Relaxed structures: MgCo2BiO6

Biaxial strain was applied to MgCo2BiO6 in the (0001) plane. Positive strain is tensile. The atoms and the rest of the lattice relaxed, so that the only stress is the imposed one.

MgCo2BiO6 (R3), relaxed in PBEsol (VASP):
{"group": "R3", "cell": {"a": 5.182, "c": 12.85}, "sites": [["Bi", "3a", 0, 0, 0.9828], ["Co", "3a", 0, 0, 0.2111], ["Co", "3a", 0, 0, 0.7149], ["Mg", "3a", 0, 0, 0.4974], ["O", "9b", 0.0614, 0.7127, 0.7853], ["O", "9b", 0.0946, 0.352, 0.2833]]}

MgCo2BiO6 (R3), -1% biaxial strain in the (0001) plane, relaxed in r2SCAN (VASP):
{"group": "R3", "cell": {"a": 5.128, "c": 13.146}, "sites": [["Bi", "3a", 0, 0, 0.9864], ["Co", "3a", 0, 0, 0.209], ["Co", "3a", 0, 0, 0.7133], ["Mg", "3a", 0, 0, 0.5003], ["O", "9b", 0.0574, 0.7098, 0.7849], ["O", "9b", 0.0916, 0.3506, 0.2828]]}

MgCo2BiO6 (R3), -1% biaxial strain in the (0001) plane, relaxed in PBEsol (VASP):
{"group": "R3", "cell": {"a": 5.13, "c": 13.009}, "sites": [["Bi", "3a", 0, 0, 0.0159], ["Co", "3a", 0, 0, 0.2854], ["Co", "3a", 0, 0, 0.7898], ["Mg", "3a", 0, 0, 0.5015], ["O", "9b", 0.015, 0.6212, 0.5482], ["O", "9b", 0.018, 0.4288, 0.0503]]}

MgCo2BiO6 (R3), -2% biaxial strain in the (0001) plane, relaxed in r2SCAN (VASP):
{"group": "R3", "cell": {"a": 5.076, "c": 13.298}, "sites": [["Bi", "3a", 0, 0, 0.0124], ["Co", "3a", 0, 0, 0.2869], ["Co", "3a", 0, 0, 0.7918], ["Mg", "3a", 0, 0, 0.4987], ["O", "9b", 0.0137, 0.6243, 0.5486], ["O", "9b", 0.0165, 0.4255, 0.0508]]}

MgCo2BiO6 (R3), -2% biaxial strain in the (0001) plane, relaxed in PBEsol (VASP):
{"group": "R3", "cell": {"a": 5.079, "c": 13.175}, "sites": [["Bi", "3a", 0, 0, 0.9855], ["Co", "3a", 0, 0, 0.2093], ["Co", "3a", 0, 0, 0.7143], ["Mg", "3a", 0, 0, 0.4997], ["O", "9b", 0.0594, 0.7116, 0.785], ["O", "9b", 0.0962, 0.3505, 0.2828]]}

MgCo2BiO6 (R3), -3% biaxial strain in the (0001) plane, relaxed in r2SCAN (VASP):
{"group": "R3", "cell": {"a": 5.024, "c": 13.456}, "sites": [["Bi", "3a", 0, 0, 0.0112], ["Co", "3a", 0, 0, 0.2871], ["Co", "3a", 0, 0, 0.7926], ["Mg", "3a", 0, 0, 0.4976], ["O", "9b", 0.0132, 0.625, 0.5487], ["O", "9b", 0.0156, 0.4259, 0.0511]]}

MgCo2BiO6 (R3), -3% biaxial strain in the (0001) plane, relaxed in PBEsol (VASP):
{"group": "R3", "cell": {"a": 5.027, "c": 13.347}, "sites": [["Bi", "3a", 0, 0, 0.9869], ["Co", "3a", 0, 0, 0.2083], ["Co", "3a", 0, 0, 0.714], ["Mg", "3a", 0, 0, 0.5009], ["O", "9b", 0.0581, 0.7109, 0.7848], ["O", "9b", 0.0969, 0.3496, 0.2824]]}

MgCo2BiO6 (R3), -3% biaxial strain in the (0001) plane, other dimensions held, relaxed in r2SCAN (VASP):
{"group": "R3", "cell": {"a": 5.024, "c": 13.001}, "sites": [["Bi", "3a", 0, 0, 0.0161], ["Co", "3a", 0, 0, 0.2863], ["Co", "3a", 0, 0, 0.7917], ["Mg", "3a", 0, 0, 0.5004], ["O", "9b", 0.0135, 0.6241, 0.5479], ["O", "9b", 0.0162, 0.4279, 0.0499]]}

MgCo2BiO6 (R3), -3% biaxial strain in the (0001) plane, other dimensions held, relaxed in PBEsol (VASP):
{"group": "R3", "cell": {"a": 5.027, "c": 12.85}, "sites": [["Bi", "3a", 0, 0, 0.9812], ["Co", "3a", 0, 0, 0.2096], ["Co", "3a", 0, 0, 0.7151], ["Mg", "3a", 0, 0, 0.4975], ["O", "9b", 0.0594, 0.7114, 0.7857], ["O", "9b", 0.0984, 0.3506, 0.2838]]}
